Relaxed structures from a DFT study of interstitial Ni in Al2O3 (R-3c)

They can include metastable forms and reference structures, such as a clean host or a free molecule. Learned potentials proposed many of the starting structures, and made any amorphous part.

A periodic cell (Al76NiO114, charge +2, atomic moments summing to 1.9 μB), relaxed in r2SCAN:
191
Lattice="7.1392 9.6176 4.3319 11.8987 -1.3739 -4.3319 -4.7595 10.9915 -4.3319" pbc="T T T"
O 7.871 8.127 -7.578
O 5.492 9.739 -7.582
O 8.07 10.979 -7.576
Al 7.147 9.61 -6.731
Al 7.131 6.877 -6.264
Al 9.524 10.992 -6.255
Al 4.752 10.958 -6.231
O 8.758 4.19 -5.442
O 6.209 5.508 -5.419
O 10.957 5.486 -5.409
O 8.787 6.748 -5.413
O 4.029 6.757 -5.413
O 1.651 8.355 -5.415
O 6.407 8.36 -5.418
O 11.165 8.352 -5.415
O 3.833 9.608 -5.414
O 8.593 9.62 -5.416
O 1.655 10.881 -5.423
O 6.407 10.892 -5.419
O 11.168 10.878 -5.416
O 4.042 12.451 -5.354
O 8.787 12.48 -5.422
O 10.976 13.739 -5.415
O 6.233 13.762 -5.354
O 8.8 15.003 -5.413
Al 7.069 4.151 -4.581
Al 11.958 4.168 -4.581
Al 0.002 8.25 -4.576
Al 4.758 8.238 -4.568
Al 9.518 8.264 -4.575
Al 2.362 12.354 -4.554
Al 7.158 12.356 -4.553
Al 11.892 12.364 -4.576
Al 9.524 16.489 -4.568
Ni 9.519 2.748 -4.331
Al 11.968 1.345 -4.082
Al 4.741 5.506 -4.088
Al 9.509 5.57 -4.082
Al -2.379 9.623 -4.095
Al 2.377 9.611 -4.087
Al 7.138 9.612 -4.088
Al 11.893 9.615 -4.095
Al 9.526 13.74 -4.087
Al 11.899 17.841 -4.088
Al 4.759 13.739 -3.94
O 8.081 0.01 -3.254
O 12.609 2.872 -3.254
O 5.689 4.114 -3.25
O 7.866 5.362 -3.254
O 12.617 5.382 -3.25
O 8.062 8.236 -3.255
O 5.488 9.5 -3.253
O 10.246 9.506 -3.25
O -1.65 11.104 -3.25
O -1.658 13.631 -3.255
O 8.066 16.489 -3.253
O 10.279 1.305 -3.221
O 7.889 2.81 -3.221
O 10.388 4.128 -3.221
O 3.104 5.383 -3.248
O 0.724 6.981 -3.241
O 5.489 6.976 -3.248
O 10.254 6.995 -3.245
O 3.302 8.241 -3.247
O 12.823 8.248 -3.246
O -1.454 8.253 -3.25
O 0.728 9.506 -3.249
O 3.1 11.097 -3.247
O 7.871 11.097 -3.25
O 12.617 11.102 -3.25
O 0.916 12.366 -3.25
O 5.689 12.354 -3.223
O 10.441 12.365 -3.248
O 3.095 13.626 -3.223
O 7.877 13.623 -3.247
O 12.63 13.624 -3.24
O 5.494 15.237 -3.223
O 10.249 15.226 -3.247
O 15.011 15.213 -3.244
O 12.824 16.484 -3.248
O 10.252 17.753 -3.248
Al 4.749 2.745 -2.399
Al 14.286 2.748 -2.402
Al -2.372 6.903 -2.432
Al 2.381 6.874 -2.408
Al 7.134 6.876 -2.403
Al 11.901 6.88 -2.399
Al -0.005 10.989 -2.408
Al 4.753 10.97 -2.411
Al 9.523 10.989 -2.408
Al 14.246 10.982 -2.432
Al 2.364 15.129 -2.41
Al 7.16 15.119 -2.41
Al 11.893 15.113 -2.408
Al 9.515 19.228 -2.403
Al 9.519 2.747 -2.094
Al 4.757 -0.004 -1.923
Al 2.39 4.125 -1.932
Al 7.114 4.145 -1.899
Al 11.931 4.131 -1.899
Al 4.759 8.239 -1.923
Al 9.515 8.248 -1.923
Al 14.276 8.233 -1.932
Al 0.003 8.251 -1.929
Al 7.154 12.349 -1.921
Al 2.358 12.36 -1.921
Al 11.891 12.365 -1.928
Al -0.005 16.49 -1.923
Al 4.765 16.509 -1.921
Al 9.523 16.49 -1.923
O 4.035 1.487 -1.083
O 6.229 2.745 -1.087
O 1.45 2.756 -1.081
O 4.036 4.011 -1.085
O -0.75 4.059 -1.11
O 1.666 5.608 -1.087
O 6.404 5.616 -1.082
O 11.161 5.599 -1.087
O 15.931 5.607 -1.081
O 3.837 6.871 -1.081
O 8.595 6.865 -1.091
O 13.354 6.865 -1.086
O 1.644 8.127 -1.076
O 6.41 8.132 -1.083
O 11.169 8.127 -1.084
O 15.922 8.119 -1.087
O 4.027 9.724 -1.081
O 8.792 9.729 -1.084
O 13.56 9.732 -1.081
O 1.452 10.989 -1.078
O 6.218 10.981 -1.085
O 10.982 10.989 -1.083
O 15.789 10.986 -1.109
O 4.025 12.242 -1.108
O 13.568 12.242 -1.077
O 8.794 12.251 -1.078
O 11.177 13.848 -1.076
O 1.642 13.855 -1.085
O 6.424 13.852 -1.108
O 3.829 15.124 -1.108
O 8.602 15.113 -1.081
O 1.648 16.381 -1.081
O 6.419 16.382 -1.085
O 4.031 17.978 -1.078
O 6.216 19.238 -1.085
O 8.762 4.013 -1.023
Al 4.759 13.739 -0.391
Al 2.397 1.364 -0.243
Al 4.755 5.5 -0.236
Al 9.517 5.517 -0.222
Al 16.668 9.543 -0.249
Al 2.374 9.616 -0.244
Al 7.143 9.612 -0.244
Al 11.881 9.607 -0.243
Al 9.523 13.735 -0.244
Al 2.381 17.867 -0.244
Al 4.755 2.752 0.245
Al 2.397 6.88 0.244
Al 7.135 6.875 0.244
Al 11.904 6.871 0.244
Al 14.218 10.946 0.25
Al 4.761 10.97 0.222
Al 9.523 10.988 0.237
Al 2.361 15.123 0.222
Al 7.157 15.125 0.222
O 5.516 12.475 1.023
O 3.285 13.716 1.023
O 5.476 15.028 1.023
O 5.484 4.236 1.079
O 3.297 5.498 1.084
O 8.06 5.506 1.085
O 5.486 6.759 1.085
O 10.251 6.763 1.082
O 3.109 8.36 1.084
O 7.868 8.355 1.083
O 12.634 8.36 1.077
O 5.683 9.622 1.092
O 10.441 9.616 1.082
O 3.117 10.889 1.088
O 7.874 10.872 1.082
O 12.612 10.879 1.087
O 10.242 12.477 1.087
O 8.049 13.743 1.088
Al 4.762 8.239 1.924
Al 9.518 8.249 1.924
Al 7.163 12.342 1.9
Al 4.759 13.739 2.095
Al 7.144 9.611 2.403
O 8.789 9.512 3.249
O 6.216 8.252 3.256
O 6.412 11.125 3.255

A periodic cell (Al76NiO114, charge +4), relaxed in r2SCAN:
191
Lattice="7.1392 9.6176 4.3319 11.8987 -1.3739 -4.3319 -4.7595 10.9915 -4.3319" pbc="T T T"
O 7.88 8.136 -7.576
O 5.503 9.739 -7.598
O 8.104 11.001 -7.584
Al 7.127 9.597 -6.73
Al 9.519 13.738 -6.369
Al 4.761 10.985 -6.255
Al 7.146 6.866 -6.247
Al 9.476 10.914 -6.182
O 8.806 4.225 -5.397
O 6.223 5.49 -5.405
O 10.973 5.503 -5.417
O 8.793 6.749 -5.407
O 4.039 6.764 -5.415
O 6.408 8.35 -5.416
O 1.653 8.361 -5.407
O 11.162 8.365 -5.419
O 3.838 9.623 -5.425
O 8.58 9.582 -5.401
O 1.653 10.892 -5.42
O 6.42 10.878 -5.429
O 11.153 10.918 -5.447
O 8.807 12.438 -5.356
O 4.041 12.484 -5.419
O 6.258 13.734 -5.448
O 11.001 13.774 -5.355
O 8.748 15.005 -5.355
Al 7.147 4.113 -4.58
Al 11.782 4.143 -4.575
Al 9.517 8.224 -4.555
Al 0.004 8.255 -4.58
Al 4.764 8.255 -4.585
Al 2.407 12.354 -4.58
Al 7.119 12.348 -4.549
Al 11.923 12.357 -4.549
Al 9.514 16.513 -4.549
Al 11.821 1.283 -4.088
Al 4.779 5.513 -4.114
Al 9.491 5.507 -4.083
Al -2.376 9.588 -4.083
Al 2.381 9.637 -4.108
Al 7.134 9.606 -4.079
Al 11.895 9.606 -4.083
Al 4.751 13.748 -4.083
Al 11.91 17.864 -4.083
Al 9.519 13.74 -3.898
O 8.07 -0.003 -3.256
O 12.754 2.754 -3.289
O 12.614 5.342 -3.252
O 3.091 5.422 -3.307
O 12.822 8.225 -3.266
O 3.318 8.279 -3.262
O 10.245 9.5 -3.256
O 3.105 11.112 -3.256
O 12.626 11.094 -3.258
O 5.674 12.371 -3.258
O 3.092 13.635 -3.266
O -1.623 13.791 -3.289
O 5.484 15.229 -3.257
O 12.827 16.488 -3.257
O 10.255 17.752 -3.258
O 10.239 1.263 -3.246
O 7.855 2.858 -3.245
O 5.64 4.126 -3.216
O 10.468 4.094 -3.241
O 7.856 5.376 -3.244
O 0.746 6.943 -3.216
O 5.478 6.983 -3.234
O 10.245 6.969 -3.244
O -1.446 8.238 -3.244
O 8.06 8.238 -3.238
O 0.736 9.496 -3.245
O 5.49 9.511 -3.248
O -1.642 11.141 -3.241
O 7.859 11.096 -3.248
O 0.925 12.358 -3.246
O 10.45 12.352 -3.222
O 7.851 13.625 -3.222
O 12.637 13.623 -3.248
O 10.254 15.24 -3.222
O 15.013 15.226 -3.238
O 8.06 16.497 -3.248
Al 4.804 2.673 -2.481
Al 2.422 6.947 -2.481
Al 9.503 2.738 -2.396
Al -2.384 6.865 -2.408
Al 7.138 6.876 -2.408
Al 11.886 6.89 -2.398
Al 0.016 10.983 -2.396
Al 4.752 10.995 -2.416
Al 9.512 10.966 -2.41
Al 14.279 10.983 -2.416
Al 2.403 15.113 -2.398
Al 7.12 15.131 -2.41
Al 11.924 15.12 -2.41
Al 9.525 19.239 -2.417
Al 2.38 4.122 -2.294
Al 4.771 -0.021 -1.934
Al 7.154 4.131 -1.935
Al 11.853 4.197 -1.85
Al 9.512 8.239 -1.915
Al 14.272 8.245 -1.923
Al -0.016 8.252 -1.935
Al 4.771 8.264 -1.934
Al 11.917 12.347 -1.921
Al 2.384 12.369 -1.923
Al 7.113 12.358 -1.921
Al 16.635 12.365 -1.933
Al 0.088 16.489 -1.851
Al 4.758 16.495 -1.915
Al 9.525 16.512 -1.921
O 4.044 1.527 -1.079
O 6.189 2.775 -1.09
O -0.7 3.978 -1.078
O 8.802 4.011 -1.087
O 6.419 5.606 -1.085
O 11.147 5.639 -1.069
O 15.904 5.573 -1.116
O 3.794 6.86 -1.079
O 8.587 6.871 -1.075
O 13.35 6.861 -1.097
O 1.641 8.094 -1.089
O 6.395 8.122 -1.065
O 11.166 8.136 -1.084
O 15.93 8.118 -1.087
O 4.018 9.725 -1.088
O 8.781 9.726 -1.073
O 13.554 9.725 -1.093
O 1.445 10.997 -1.087
O 6.21 10.989 -1.075
O 10.977 10.981 -1.084
O 15.745 10.983 -1.087
O 8.783 12.239 -1.109
O 13.553 12.249 -1.075
O 4.024 12.252 -1.093
O 1.647 13.86 -1.097
O 6.4 13.855 -1.083
O 11.186 13.853 -1.11
O 3.842 15.114 -1.084
O 8.586 15.126 -1.109
O 1.689 16.378 -1.069
O 6.411 16.384 -1.073
O 4.037 17.98 -1.075
O 6.216 19.253 -1.066
O 1.613 2.805 -1.042
O 3.904 4.116 -1.042
O 1.623 5.444 -1.042
Al 9.518 13.739 -0.433
Al 11.906 9.607 -0.254
Al 4.747 13.738 -0.253
Al 2.419 1.262 -0.243
Al 9.502 5.506 -0.223
Al 4.836 5.586 -0.243
Al 2.376 9.647 -0.248
Al 7.127 9.614 -0.247
Al 16.634 9.599 -0.248
Al 2.397 17.869 -0.224
Ni 2.38 4.122 0
Al 4.876 2.726 0.244
Al 7.162 6.887 0.249
Al 2.34 6.981 0.244
Al 4.742 10.983 0.224
Al 9.523 10.965 0.218
Al 14.294 10.981 0.224
Al 7.114 15.122 0.218
Al 11.89 6.879 0.254
Al 2.392 15.115 0.254
O 3.147 5.439 1.043
O 10.289 12.473 1.024
O 8.037 13.705 1.024
O 5.459 4.265 1.079
O 8.051 5.504 1.088
O 5.451 6.748 1.09
O 10.243 6.762 1.094
O 3.113 8.362 1.086
O 7.867 8.368 1.088
O 12.63 8.351 1.084
O 5.687 9.629 1.088
O 10.447 9.625 1.097
O 12.649 10.848 1.069
O 3.102 10.873 1.076
O 7.892 10.914 1.117
O 5.449 12.474 1.07
O 3.296 13.739 1.085
O 5.492 14.992 1.098
Al 9.525 8.241 1.924
Al 4.759 8.261 1.936
Al 7.051 12.364 1.851
Al 7.139 9.599 2.397
O 6.211 8.232 3.245
O 8.785 9.499 3.247
O 6.447 11.113 3.243

A periodic cell (Al76NiO114), relaxed in r2SCAN:
191
Lattice="7.1392 9.6176 4.3319 11.8987 -1.3739 -4.3319 -4.7595 10.9915 -4.3319" pbc="T T T"
O 7.871 8.134 -7.581
O 5.488 9.698 -7.577
O 8.072 10.988 -7.579
Al 7.141 9.614 -6.738
Al 7.139 6.87 -6.259
Al 4.759 10.961 -6.251
Al 9.521 10.998 -6.258
O 8.71 4.274 -5.489
O 6.203 5.505 -5.417
O 10.988 5.544 -5.435
O 4.027 6.762 -5.419
O 8.792 6.778 -5.412
O 1.649 8.355 -5.415
O 6.412 8.352 -5.413
O 11.172 8.371 -5.424
O 3.834 9.608 -5.414
O 8.599 9.625 -5.416
O 1.649 10.876 -5.415
O 6.41 10.869 -5.404
O 11.17 10.889 -5.416
O 4.021 12.444 -5.372
O 8.787 12.48 -5.412
O 6.202 13.73 -5.374
O 10.976 13.746 -5.415
O 8.782 15.008 -5.414
Al 12.03 4.194 -4.683
Al 7.119 4.132 -4.572
Al -0.001 8.243 -4.578
Al 4.762 8.24 -4.575
Al 9.524 8.263 -4.577
Al 2.364 12.356 -4.556
Al 7.138 12.358 -4.566
Al 11.896 12.37 -4.573
Al 9.516 16.488 -4.575
Ni 10.2 3.126 -4.28
Al 11.937 1.373 -4.084
Al 4.761 5.5 -4.099
Al 9.513 5.542 -4.066
Al -2.379 9.621 -4.094
Al 2.379 9.616 -4.096
Al 7.141 9.615 -4.092
Al 11.898 9.62 -4.095
Al 9.517 13.742 -4.092
Al 11.897 17.851 -4.093
Al 4.751 13.739 -4.008
O 8.054 -0.011 -3.251
O 3.122 5.386 -3.263
O 7.839 5.392 -3.255
O 12.626 5.386 -3.277
O 0.736 6.976 -3.251
O 5.487 6.985 -3.251
O 10.256 7.02 -3.252
O 3.306 8.246 -3.254
O 12.823 8.246 -3.252
O -1.455 8.252 -3.259
O 0.729 9.51 -3.251
O 5.489 9.505 -3.25
O 10.249 9.52 -3.255
O -1.648 11.105 -3.252
O 7.869 11.102 -3.25
O 12.623 11.103 -3.251
O 10.443 12.37 -3.252
O 7.87 13.626 -3.25
O 10.249 15.226 -3.253
O 15.004 15.235 -3.264
O 12.82 16.482 -3.254
O 10.247 17.747 -3.251
O 10.252 1.179 -3.206
O 7.835 2.847 -3.211
O 12.663 2.875 -3.249
O 5.671 4.124 -3.249
O 8.063 8.248 -3.248
O 3.099 11.092 -3.244
O 0.917 12.366 -3.246
O 5.681 12.357 -3.229
O -1.644 13.632 -3.246
O 3.096 13.611 -3.217
O 12.631 13.629 -3.25
O 5.491 15.229 -3.227
O 8.068 16.492 -3.244
O 10.258 4.332 -2.889
Al 4.768 2.738 -2.408
Al 14.29 2.759 -2.4
Al -2.382 6.885 -2.414
Al 2.401 6.875 -2.424
Al 7.137 6.874 -2.407
Al 11.901 6.874 -2.402
Al -0.004 10.999 -2.407
Al 4.753 10.982 -2.409
Al 9.523 10.994 -2.413
Al 14.262 10.977 -2.409
Al 2.376 15.118 -2.406
Al 7.15 15.117 -2.409
Al 11.898 15.114 -2.41
Al 9.517 19.23 -2.409
Al 9.449 2.729 -2.225
Al 16.623 12.35 -2.063
Al 2.406 4.099 -1.954
Al 4.76 -0.003 -1.927
Al 7.117 4.13 -1.913
Al 11.875 4.126 -1.921
Al 4.769 8.247 -1.929
Al 9.524 8.249 -1.927
Al 14.282 8.243 -1.927
Al 0.009 8.27 -1.941
Al 2.372 12.364 -1.919
Al 7.146 12.358 -1.927
Al 11.901 12.366 -1.929
Al 0.003 16.492 -1.927
Al 4.76 16.498 -1.921
Al 9.52 16.491 -1.93
O -0.589 3.999 -1.313
O 4.038 1.481 -1.084
O 1.494 2.732 -1.094
O 6.21 2.742 -1.073
O 4.041 4.01 -1.089
O 1.73 5.615 -1.118
O 6.407 5.615 -1.079
O 15.929 5.607 -1.085
O 3.857 6.882 -1.084
O 8.603 6.862 -1.088
O 13.365 6.872 -1.089
O 1.662 8.135 -1.089
O 6.417 8.134 -1.085
O 11.171 8.14 -1.083
O 15.932 8.126 -1.084
O 4.032 9.725 -1.084
O 8.794 9.728 -1.087
O 13.545 9.723 -1.086
O 1.456 10.994 -1.083
O 6.221 10.982 -1.089
O 10.982 10.991 -1.089
O 15.729 10.97 -1.111
O 4.028 12.245 -1.099
O 8.797 12.249 -1.092
O 13.549 12.25 -1.082
O 6.417 13.849 -1.096
O 11.172 13.85 -1.093
O 1.642 13.854 -1.083
O 3.833 15.115 -1.094
O 8.603 15.115 -1.095
O 1.648 16.379 -1.085
O 6.415 16.376 -1.083
O 4.03 17.98 -1.082
O 6.219 19.236 -1.085
O 8.712 3.979 -0.968
O 11.198 5.634 -1.035
Al 4.76 13.734 -0.297
Al 9.528 13.739 -0.257
Al 2.392 1.369 -0.243
Al 4.763 5.498 -0.243
Al 9.521 5.494 -0.235
Al 2.378 9.622 -0.242
Al 7.145 9.613 -0.244
Al 11.898 9.616 -0.243
Al 16.664 9.603 -0.238
Al 2.381 17.865 -0.242
Al 4.758 2.751 0.24
Al 2.415 6.889 0.241
Al 7.143 6.87 0.242
Al 11.898 6.872 0.247
Al 4.755 10.979 0.226
Al 9.532 10.986 0.229
Al 14.276 10.985 0.241
Al 2.374 15.121 0.232
Al 7.148 15.108 0.229
O 5.486 12.464 1.03
O 3.285 13.72 1.047
O 8.096 13.724 1.037
O 5.473 15.011 1.046
O 5.491 4.236 1.081
O 3.311 5.507 1.08
O 8.059 5.508 1.098
O 5.492 6.762 1.083
O 10.247 6.762 1.092
O 3.118 8.362 1.081
O 7.871 8.354 1.08
O 12.628 8.353 1.083
O 5.686 9.619 1.082
O 10.442 9.617 1.08
O 3.107 10.877 1.075
O 7.88 10.867 1.068
O 12.627 10.871 1.08
O 10.265 12.468 1.07
Al 4.766 8.246 1.927
Al 9.521 8.245 1.925
Al 7.162 12.339 1.872
Al 7.142 9.616 2.409
O 6.22 8.242 3.245
O 8.792 9.505 3.247
O 6.418 11.106 3.248

A periodic cell (Al76NiO114, charge -2), relaxed in r2SCAN:
191
Lattice="7.1392 9.6176 4.3319 11.8987 -1.3739 -4.3319 -4.7595 10.9915 -4.3319" pbc="T T T"
O 7.86 8.136 -7.583
O 5.491 9.724 -7.58
O 8.071 10.97 -7.581
Al 7.141 9.622 -6.741
Al 9.578 13.697 -6.562
Al 7.138 6.878 -6.252
Al 4.77 11.002 -6.263
Al 9.521 10.978 -6.251
O 10.931 5.595 -5.457
O 1.666 8.412 -5.479
O 8.798 4.237 -5.43
O 6.227 5.496 -5.415
O 4.043 6.763 -5.418
O 8.769 6.771 -5.411
O 6.406 8.364 -5.418
O 11.17 8.379 -5.426
O 3.854 9.633 -5.418
O 8.601 9.606 -5.415
O 1.667 10.903 -5.433
O 6.426 10.891 -5.424
O 11.187 10.885 -5.409
O 4.046 12.478 -5.421
O 6.205 13.76 -5.382
O 8.82 14.99 -5.359
O 8.865 12.423 -5.299
O 11.027 13.735 -5.35
Al -0.023 8.29 -4.689
Al 7.16 4.125 -4.571
Al 9.524 8.237 -4.576
Al 4.754 8.251 -4.57
Al 2.406 12.368 -4.577
Al 7.153 12.382 -4.575
Al 11.928 12.356 -4.551
Al 9.527 16.489 -4.556
Al 11.902 1.394 -4.079
Al 4.769 5.493 -4.093
Al 9.552 5.489 -4.087
Al -2.393 9.638 -4.101
Al 2.368 9.625 -4.098
Al 7.141 9.62 -4.094
Al 11.91 9.611 -4.101
Al 4.786 13.745 -4.097
Al 11.907 17.859 -4.091
Al 9.531 13.735 -4.013
O 0.749 7.294 -3.46
O 8.065 -0.003 -3.261
O 10.238 1.249 -3.258
O 7.89 2.86 -3.26
O 5.707 4.121 -3.264
O 10.467 4.113 -3.281
O 3.129 5.371 -3.295
O 7.885 5.387 -3.254
O 5.498 6.98 -3.263
O 8.058 8.245 -3.251
O -1.496 8.292 -3.273
O 3.301 8.251 -3.262
O 5.492 9.507 -3.255
O 10.255 9.504 -3.26
O 0.72 9.639 -3.277
O 3.121 11.107 -3.258
O 7.867 11.086 -3.251
O 5.692 12.352 -3.259
O 10.24 6.995 -3.242
O 12.822 8.258 -3.239
O -1.652 11.113 -3.249
O 12.645 11.096 -3.25
O 0.948 12.397 -3.244
O 10.481 12.357 -3.223
O -1.614 13.615 -3.212
O 3.142 13.625 -3.246
O 7.878 13.632 -3.219
O 12.661 13.624 -3.238
O 5.487 15.231 -3.244
O 10.265 15.224 -3.215
O 15.015 15.229 -3.25
O 8.074 16.482 -3.223
O 12.832 16.484 -3.242
O 10.268 17.749 -3.245
O 12.634 5.497 -3.083
O 12.599 2.621 -2.922
Al 4.772 2.758 -2.4
Al 9.551 2.763 -2.416
Al -2.379 6.899 -2.422
Al 2.315 6.861 -2.423
Al 7.139 6.866 -2.409
Al 11.881 6.91 -2.358
Al 0.005 11.048 -2.411
Al 4.769 10.992 -2.414
Al 9.528 10.975 -2.421
Al 14.289 10.979 -2.41
Al 2.408 15.102 -2.409
Al 11.918 15.108 -2.399
Al 9.531 19.243 -2.418
Al 7.122 15.116 -2.334
O 0.954 5.596 -2.186
Al 2.305 4.166 -2.055
Al 11.927 4.134 -2.001
Al 0.002 8.324 -2.027
Al 4.773 0.023 -1.937
Al 7.15 4.122 -1.925
Al 4.75 8.236 -1.935
Al 9.51 8.236 -1.93
Al 14.284 8.24 -1.922
Al 2.4 12.365 -1.928
Al 7.146 12.362 -1.928
Al 11.917 12.352 -1.92
Al 16.636 12.35 -1.949
Al 0.055 16.488 -1.895
Al 4.763 16.492 -1.933
Al 9.524 16.497 -1.913
O 8.836 12.2 -1.159
O 4.044 1.476 -1.074
O 1.436 2.653 -1.121
O 6.268 2.729 -1.095
O -0.794 3.931 -1.118
O 4.141 3.97 -1.098
O 8.794 4.018 -1.09
O 6.413 5.61 -1.085
O 11.167 5.612 -1.051
O 15.955 5.614 -1.05
O 3.851 6.894 -1.097
O 8.599 6.863 -1.086
O 1.618 8.126 -1.11
O 6.416 8.132 -1.098
O 11.164 8.141 -1.082
O 15.937 8.13 -1.086
O 4.027 9.729 -1.091
O 8.797 9.708 -1.089
O 13.555 9.729 -1.085
O 1.473 10.999 -1.076
O 6.225 10.979 -1.089
O 11.001 10.97 -1.091
O 15.727 10.979 -1.093
O 4.043 12.254 -1.09
O 13.564 12.253 -1.084
O 1.674 13.845 -1.073
O 6.402 13.839 -1.123
O 11.189 13.841 -1.097
O 3.85 15.113 -1.078
O 1.681 16.374 -1.068
O 6.393 16.406 -1.125
O 4.028 17.977 -1.09
O 6.206 19.271 -1.116
O 13.374 6.907 -1.02
O 8.609 15.126 -1.046
Al 0.03 5.534 -0.66
Al 4.812 13.748 -0.256
Al 9.526 13.687 -0.303
Al 2.389 1.369 -0.24
Al 4.721 5.505 -0.246
Al 9.533 5.49 -0.238
Al 2.373 9.593 -0.247
Al 7.143 9.599 -0.247
Al 11.908 9.614 -0.239
Al 16.664 9.614 -0.248
Al 2.393 17.863 -0.234
Ni 1.893 4.703 0.002
Al 4.789 2.767 0.233
Al 7.142 6.854 0.232
Al 4.753 10.979 0.226
Al 9.523 10.983 0.229
Al 14.289 10.996 0.238
Al 2.404 15.109 0.24
Al 2.316 6.849 0.322
Al 11.907 6.855 0.257
Al 7.287 15.145 0.467
O 8.055 13.427 0.836
O 5.538 4.224 1.095
O 8.072 5.492 1.083
O 5.528 6.772 1.092
O 10.247 6.775 1.078
O 7.871 8.331 1.077
O 3.106 8.358 1.088
O 12.625 8.368 1.082
O 5.675 9.6 1.071
O 10.445 9.624 1.073
O 7.869 10.808 1.067
O 3.112 10.873 1.08
O 12.64 10.887 1.078
O 5.469 12.454 1.062
O 10.288 12.455 1.056
O 3.313 13.737 1.082
O 5.513 15.013 1.081
O 3.44 5.524 1.229
Al 4.76 8.232 1.921
Al 9.518 8.251 1.912
Al 7.122 12.293 1.896
Al 7.14 9.592 2.4
O 8.79 9.492 3.248
O 6.397 11.06 3.236
O 6.226 8.235 3.254
